Relaxed structures: TaPtS4

Hydrostatic pressure was applied to TaPtS4. The atoms and the lattice relaxed at each pressure.

TaPtS4 (P2/m), at 0.5 GPa, relaxed in optB88-vdW (CP2K):
{"group": "P2/m", "cell": {"a": 5.636, "b": 3.531, "c": 6.026, "beta": 90.34}, "sites": [["Pt", "1a", 0, 0, 0], ["S", "2m", 0.2544, 0, 0.6701], ["S", "2n", 0.2443, 0.5, 0.1662], ["Ta", "1f", 0, 0.5, 0.5]]}

TaPtS4 (P2/m), at 1 GPa, relaxed in optB88-vdW (CP2K):
{"group": "P2/m", "cell": {"a": 5.587, "b": 3.526, "c": 6.015, "beta": 90.38}, "sites": [["Pt", "1a", 0, 0, 0], ["S", "2m", 0.257, 0, 0.67], ["S", "2n", 0.2466, 0.5, 0.1662], ["Ta", "1f", 0, 0.5, 0.5]]}

TaPtS4 (P2/m), at 1.5 GPa, relaxed in r2SCAN+D3(BJ) (VASP):
{"group": "P2/m", "cell": {"a": 5.505, "b": 3.493, "c": 5.972, "beta": 90.41}, "sites": [["Pt", "1a", 0, 0, 0], ["S", "2m", 0.2572, 0, 0.6733], ["S", "2n", 0.2453, 0.5, 0.1642], ["Ta", "1f", 0, 0.5, 0.5]]}

TaPtS4 (P2/m), at 1.5 GPa, relaxed in PBE+D3(BJ) (VASP):
{"group": "P2/m", "cell": {"a": 5.357, "b": 3.479, "c": 5.937, "beta": 90.65}, "sites": [["Pt", "1a", 0, 0, 0], ["S", "2m", 0.2686, 0, 0.6727], ["S", "2n", 0.2547, 0.5, 0.1645], ["Ta", "1f", 0, 0.5, 0.5]]}

TaPtS4 (P2/m), at 1.5 GPa, relaxed in optB88-vdW (CP2K):
{"group": "P2/m", "cell": {"a": 5.544, "b": 3.52, "c": 6.005, "beta": 90.42}, "sites": [["Pt", "1a", 0, 0, 0], ["S", "2m", 0.2593, 0, 0.67], ["S", "2n", 0.2486, 0.5, 0.1663], ["Ta", "1f", 0, 0.5, 0.5]]}
